Cd2Zn3SeTe4 (Imm2)

Cd2Zn3SeTe4 was modelled from Hg2Zn3SeTe4 (Imm2; itself made from ZnTe by substitution) by replacing Hg by Cd.

Method
VASP relaxed the cell in LDA, with PBE PAW potentials (Zn, Se, Cd, Te), a 450 eV cutoff, Gaussian smearing of 0.02 eV. A copy was also relaxed with the machine-learned potential PET-MAD-S 1.6.

Computing times, on virtual CPUs of a shared server
Method | k-points | One run
LDA (VASP) | 5×5×5 | 4.7 min on 1 CPU
PET-MAD-S 1.6 | n/a | under 1 s on 1 CPU
One run is the wall time to compute the 10-atom cell from scratch, at fixed geometry with those k-points, plus any analysis of its bands, orbitals and charges, which differs between methods.

Spin-orbit coupling is left out of the properties listed below, though the crystal holds Te.

Structure
Orthorhombic, Imm2 (No. 44), with a = 4.298 Å, b = 4.315 Å, c = 30.473 Å
Zn 2a (0, 0, 0.1006), 2a (0, 0, 0.6969), 2a (0, 0, 0.2938)
Se 2b (1/2, 0, 0.0598)
Te 2b (0, 1/2, 0.1485), 2b (1/2, 0, 0.2452), 2b (0, 1/2, 0.3417), 2b (1/2, 0, 0.4544)
Cd 2a (0, 0, 0.8984), 2a (0, 0, 0.5107)

Stability
At 0 K, PET-MAD-S 1.6 finds no imaginary vibration in a supercell of 40 atoms.

Properties
Property | LDA | PET-MAD-S 1.6
Band gap (eV) | 0.74 | n/a
Formation energy (eV/atom) | −0.401 | −0.617
Volume per atom (Å³) | 28.26 | 29.82
Bulk modulus (GPa) | n/a | 45
Harmonic-mean electron mass (m_e) | 0.068 | n/a
Harmonic-mean hole mass (m_e) | 0.16 | n/a

In LDA the gap is direct; the valence edge is mainly Te p; the conduction edge is mainly Zn s and Te s. Local-orbital revPBE+D3 in the program SIESTA disagrees on the band gap, giving 1.07 eV.